Computed properties of FeZn5Cd (Ama2)

FeZn5Cd was modelled from FeAl6 (Cmcm) by replacing 16.7% of the Al by Cd in an ordered pattern, then replacing Al by Ga, then replacing Ga by Zn.

We optimised the atoms and lattice with plane-wave PBEsol in VASP, keeping the symmetry. We then ran r2SCAN (VASP) and GAM (VASP) on the result. For comparison we relaxed it with the machine-learned potential SevenNet-l3i5.

Computing times, on virtual CPUs of a shared Intel Xeon server
Method | k-points | One run
PBEsol (VASP) | 6×6×4 | not given
GAM (VASP) | 6×6×4 | not given
r2SCAN (VASP) | 6×6×4 | not given
SevenNet-l3i5 | n/a | under 1 s on 1 CPU
PBEsol+DMFT (w2dynamics) | 8×8×4 | 17 min on 8 CPUs
One run is the wall time to compute the 14-atom cell from scratch, at fixed geometry with those k-points, plus any analysis of its bands, orbitals and charges, which differs between methods. DMFT's k-points and times are for primitive cells, which can have fewer atoms, and one run covers its bands and all the iterations of its loop.

GAM is a nonseparable gradient functional of the Minnesota family, made for molecules, including those with transition metals. The density of states is a broadened average over interpolated bands, and can be 20% or more from the value at the Fermi level itself. The spins were started parallel, and another order may lie lower.

The crystal is orthorhombic (Ama2). Its primitive cell in extended XYZ format, in Å:
14
Lattice="3.7929 -3.3381 0 3.7929 3.3381 0 0 0 8.2127" pbc="T T T"
Zn 1.447 0 0
Zn 6.297 0 0
Zn 6.297 0 4.106
Zn 1.447 0 4.106
Zn 3.804 -1.09 0.622
Zn 3.804 1.09 7.59
Zn 3.804 1.09 4.729
Zn 3.804 -1.09 3.484
Zn 2.245 -1.57 6.159
Zn 2.245 1.57 2.053
Cd 5.13 1.347 2.053
Cd 5.13 -1.347 6.159
Fe 3.824 -3.085 2.053
Fe 3.824 3.085 6.159

Formation energy (eV/atom): PBEsol gives 0.073, SevenNet-l3i5 gives 0.015
Spin moment per atom (μB): PBEsol gives 0.15, r2SCAN gives 0.27, GAM gives 0.28
Volume per atom (Å³): PBEsol gives 14.85, SevenNet-l3i5 gives 15.64
Bulk modulus (GPa): SevenNet-l3i5 gives 89
Density of states within 0.4 eV of E_F (states/eV per atom): PBEsol gives 0.50, r2SCAN gives 0.41, GAM gives 0.52

It has no band gap in PBEsol, and the states at the Fermi level are mainly Fe d. Dynamical mean-field theory (PBEsol+DMFT in w2dynamics; U = 6.6 eV and J = 0.82 eV on Fe d) describes the paramagnet at 600 K. Such results depend on U and J. The paramagnet is a Fermi liquid. It has a mass enhancement of 1.7 and unscreened d moments of up to 0.7 μB.

At 0 K, SevenNet-l3i5 finds no imaginary vibration in a supercell of 56 atoms. In PBEsol it is unstable against its elements.